Relaxed structures: V2W3

Films of V2W3 with (110) faces were cut to different thicknesses. Each has the bulk's composition, and bare surfaces. Indices refer to the conventional cell of the ordered crystal (C2/m). On the cubic axes of the simpler crystal in which V and W aren't told apart, (110) is of the type {321}. The in-plane lattice was held at the bulk's, and all atoms relaxed.

The (110) surface of V2W3 (C2/m), 4.1 Å film, relaxed in PBEsol (GPAW):
5
Lattice="2.699 -0.0005 0 -0.884 6.6064 0 0 0 16.2514" pbc="T T F"
W 2.414 0.479 6.687
V 1.39 2.83 7.391
W 0.466 5.172 8.126
V 0.426 0.907 8.86
W 2.101 3.257 9.565

The (110) surface of V2W3 (C2/m), 8.2 Å film, relaxed in PBEsol (GPAW):
10
Lattice="2.699 -0.0005 0 -0.884 6.6064 0 0 0 20.3568" pbc="T T F"
W 2.397 0.549 6.684
V 1.435 2.805 7.386
W 0.464 5.162 8.092
V 0.471 0.928 8.944
W 2.258 3.249 9.757
W 1.373 5.659 10.599
V 1.344 1.374 11.412
W 0.468 3.746 12.264
V -0.503 6.104 12.97
W 2.117 1.753 13.672

The (110) surface of V2W3 (C2/m), 12.3 Å film, relaxed in PBEsol (GPAW):
15
Lattice="2.699 -0.0005 0 -0.884 6.6064 0 0 0 24.4621" pbc="T T F"
W 2.411 0.555 6.68
V 1.445 2.802 7.375
W 0.476 5.163 8.08
V 0.481 0.926 8.951
W -0.432 3.244 9.748
W 1.385 5.669 10.591
V 1.359 1.364 11.42
W 0.466 3.737 12.231
V -0.427 6.11 13.042
W 2.247 1.805 13.871
W 1.364 4.23 14.714
V 0.452 6.548 15.511
W 0.457 2.311 16.382
V -0.513 4.672 17.087
W 2.104 0.312 17.782
